Tetragonal MgTiO3 from first principles

This crystal was built from SrTiO3 (I4/mcm) by replacing Sr by Mg.

Method
We optimised the atoms and lattice with plane-wave LDA in VASP, keeping the symmetry. We then ran the hybrid HSE06 (VASP) and mBJ (VASP) on the result. For comparison we relaxed it with the machine-learned potential MACE-MPA-0.

Computing times, on virtual CPUs of a shared server
Method | k-points | One run
LDA (VASP) | 6×6×6 | 98 s on 1 CPU
mBJ (VASP) | 6×6×6 | 14 min on 1 CPU
HSE06 (VASP) | 3×3×3 | 8.8 min on 2 CPUs
MACE-MPA-0 | n/a | under 1 s on 1 CPU
One run is the wall time to compute the 10-atom cell from scratch, at fixed geometry with those k-points, plus any analysis of its bands, orbitals and charges, which differs between methods.

A machine-learned potential finds that this structure, once disturbed, distorts and gains at least 187 meV per atom.

Properties
Property | Method and value
Band gap (eV) | LDA gives 2.10, HSE06 gives 3.68, mBJ gives 3.26
Formation energy (eV/atom) | LDA gives −3.130, MACE-MPA-0 gives −2.847
Volume per atom (Å³) | LDA gives 10.06, MACE-MPA-0 gives 10.71
Long-wavelength refractive index | LDA gives 2.53

In LDA the gap is indirect; the valence edge is mainly O p; the conduction edge is mainly Ti d.

Experiment
A sample of this composition has been made, with a cell that fits R-3 (Sánchez-Zambrano et al., 2022).

Stability
At 0 K, LDA finds it unstable, with imaginary vibration at the zone centre (down to 265i cm⁻¹).

Structure
The crystal is tetragonal, I4/mcm (No. 140), with a = 5.198 Å, c = 7.445 Å. Its sites are O 8h (0.166, 0.334, 0), 4a (0, 0, 1/4); Ti 4c (0, 0, 0); Mg 4b (0, 1/2, 1/4). Mg has 8 O at 2.22 to 2.60 Å; Ti has 6 O at 1.86 to 1.94 Å.